Monoclinic Ni2ZrTi from first principles

Ni2ZrTi was built from NiTi (P21/m) by making a 2 + 2 superlattice of Ti and Zr (010) planes.

VASP relaxed the cell in PBEsol, with PBE PAW potentials (Ti_sv, Ni, Zr_sv), a 450 eV cutoff, Gaussian smearing of 0.1 eV. A copy was also relaxed with the machine-learned potential PET-OMat-S.

Computing times, on virtual CPUs of a shared Intel Xeon server
Method | k-points | One run
PBEsol (VASP) | 14×8×5 | 2.4 min on 8 CPUs
PET-OMat-S | n/a | under 1 s on 1 CPU
One run is the wall time to compute the 8-atom cell from scratch, at fixed geometry with those k-points, plus any analysis of its bands, orbitals and charges, which differs between methods.

The properties listed below are for a state with no moment on Ni. The density of states is a broadened average over interpolated bands, and can be 20% or more from the value at the Fermi level itself.

data_Ni2ZrTi
_symmetry_space_group_name_H-M 'C2/m'
_symmetry_Int_Tables_number 12
_cell_length_a 9.591
_cell_length_b 3.109
_cell_length_c 7.925
_cell_angle_alpha 90
_cell_angle_beta 90.2
_cell_angle_gamma 90
loop_
_atom_site_label
_atom_site_fract_x
_atom_site_fract_y
_atom_site_fract_z
Zr1 0.1412 0 0.6324
Ti1 0.14 0 0.1176
Ni1 0.5836 0 0.3656
Ni2 0.4147 0 0.1151

At 0 K, PET-OMat-S finds no imaginary vibration in a supercell of 64 atoms.

Method | Formation energy (eV/atom) | Volume per atom (Å³) | Bulk modulus (GPa) | Density of states within 0.4 eV of E_F (states/eV per atom)
PBEsol | −0.412 | 14.77 | n/a | 0.86
PET-OMat-S | −0.406 | 15.29 | 141 | n/a

It has no band gap in PBEsol, and the states at the Fermi level are mainly Ti d and Ni d.